Relaxed structures: Ba3NBi

Films of Ba3NBi with (10-10) faces were cut to different thicknesses. Each has the bulk's composition, and bare surfaces. Indices refer to the conventional cell of the ordered crystal (P63/mmc). The in-plane lattice was held at the bulk's, and all atoms relaxed.

Ba3NBi (P63/mmc), relaxed in PBE (VASP):
{"group": "P6_3/mmc", "cell": {"a": 7.765, "c": 6.8}, "sites": [["Ba", "6h", 0.1577, 0.3155, 0.25], ["Bi", "2d", "1/3", "2/3", 0.75], ["N", "2a", 0, 0, 0]]}

The (10-10) surface of Ba3NBi (P63/mmc), 6.7 Å film, relaxed in PBE (VASP):
10
Lattice="6.8004 0 0 0 7.7654 0 0 0 17.4834" pbc="T T F"
Ba 5.1 3.883 6.745
Bi 5.1 0 6.81
Ba 1.7 1.923 7.672
Ba 1.7 5.842 7.672
N 0 3.883 8.742
N 3.4 3.883 8.742
Ba 5.1 1.923 9.812
Ba 5.1 5.842 9.812
Bi 1.7 0 10.674
Ba 1.7 3.883 10.738

The (10-10) surface of Ba3NBi (P63/mmc), 13.5 Å film, relaxed in PBE (VASP):
20
Lattice="6.8004 0 0 0 7.7654 0 0 0 24.2084" pbc="T T F"
Ba 5.1 3.883 6.654
Bi 5.1 0 6.833
Ba 1.7 1.913 7.703
Ba 1.7 5.852 7.703
N 0.022 3.883 8.638
N 3.378 3.883 8.638
Ba 5.1 2.046 9.807
Ba 5.1 5.72 9.807
Ba 1.7 3.883 10.787
Bi 1.7 0 10.964
Bi 5.1 3.883 13.245
Ba 5.1 0 13.422
Ba 1.7 1.837 14.401
Ba 1.7 5.928 14.401
N 3.422 0 15.571
N 6.779 0 15.571
Ba 5.1 1.969 16.505
Ba 5.1 5.796 16.505
Bi 1.7 3.883 17.376
Ba 1.7 0 17.554

The (10-10) surface of Ba3NBi (P63/mmc), 20.2 Å film, relaxed in PBE (VASP):
30
Lattice="6.8004 0 0 0 7.7654 0 0 0 30.9335" pbc="T T F"
Ba 5.1 3.883 6.645
Bi 5.1 0 6.828
Ba 1.7 1.912 7.704
Ba 1.7 5.853 7.704
N 0.023 3.883 8.629
N 3.377 3.883 8.629
Ba 5.1 2.05 9.798
Ba 5.1 5.715 9.798
Ba 1.7 3.883 10.788
Bi 1.7 0 10.975
Bi 5.1 3.883 13.243
Ba 5.1 0 13.355
Ba 1.7 1.841 14.398
Ba 1.7 5.924 14.398
N 0 0 15.467
N 3.4 0 15.467
Ba 5.1 1.841 16.535
Ba 5.1 5.924 16.535
Ba 1.7 0 17.579
Bi 1.7 3.883 17.691
Bi 5.1 0 19.959
Ba 5.1 3.883 20.146
Ba 1.7 2.05 21.135
Ba 1.7 5.715 21.135
N 3.423 3.883 22.304
N 6.777 3.883 22.304
Ba 5.1 1.912 23.23
Ba 5.1 5.853 23.23
Bi 1.7 0 24.105
Ba 1.7 3.883 24.289
